Crystal record: BaInAlTe4 (P4/nbm)

The starting structure is a calculated one, made by putting other elements into a structure from the Materials Project or the Crystallography Open Database and relaxing it with the learned potential PET-OMat.

Our DFT code relaxed the cell in r2SCAN, with our DFT code's soft PAW datasets, plane waves to 500 eV, Gaussian smearing of 0.02 eV. That geometry also served for the hybrid HSE06 (VASP).

Computing times, on virtual CPUs of a shared AMD EPYC server
Method | k-points | One run
r2SCAN (our DFT code) | 3×3×4 | 2.1 min on 1 CPU
TM (VASP) | 3×3×4 | not given
r2SCAN+SOC (our DFT code) | 3×3×4 | 1.8 min on 4 CPUs
HSE06 (VASP) | 2×2×2 | not given
r2SCANh+SOC (our DFT code) | 2×2×2 | 3 min on 8 CPUs
One run is the wall time to compute the 14-atom cell from scratch, at fixed geometry with those k-points, plus any analysis of its bands, orbitals and charges, which differs between methods. Semilocal runs correct the energies, forces and stresses of r2SCANh+SOC (our DFT code) for a coarse k-mesh, and a single run's time leaves them out.

Spin-orbit coupling is left out of the properties listed below, though the crystal holds Te. For the thermal conductivity, force constants were fitted to randomly displaced supercells, with k-meshes of their own, for the phonons' Boltzmann equation with three-phonon, four-phonon and isotope scattering. The crystal is perfect, ordered and at its 0 K volume, and conduction and scattering by electrons are left out. With r2SCAN or PBEsol, half of about 90 measured crystals came within a fifth and nine in ten within a factor of 2, not counting the softest and most anharmonic, for which no value is given. Heat that tunnels between modes is added, by Wigner's formula. A random alloy can conduct several times less than an ordered one, and tens of times less if its masses differ widely. A learned potential lacks long-range dipole forces, and is typically 10 to 25% from DFT.

The crystal is tetragonal, P4/nbm (No. 125, origin choice 1), with a = 8.709 Å, c = 7.056 Å. Its sites are Al 2c (0, 1/2, 0); In 2d (0, 1/2, 1/2); Te 8m (0.169, 0.331, 0.233); Ba 2a (0, 0, 0).

Method | Band gap (eV) | Formation energy (eV/atom) | Volume per atom (Å³) | Mean lattice thermal conductivity at 300 K (W/(m K))
r2SCAN | 1.32 | −1.036 | 38.23 | 1.61
HSE06 | 1.68 | n/a | n/a | n/a

In r2SCAN the gap is indirect; the valence edge is mainly Te p; the conduction edge is mainly In s and Te p. PBEsol in our DFT code disagrees on the band gap, giving 0.82 eV. LDA in the program GPAW disagrees on the band gap, giving 0.85 eV.

At 0 K, r2SCAN finds no imaginary vibration at the zone centre.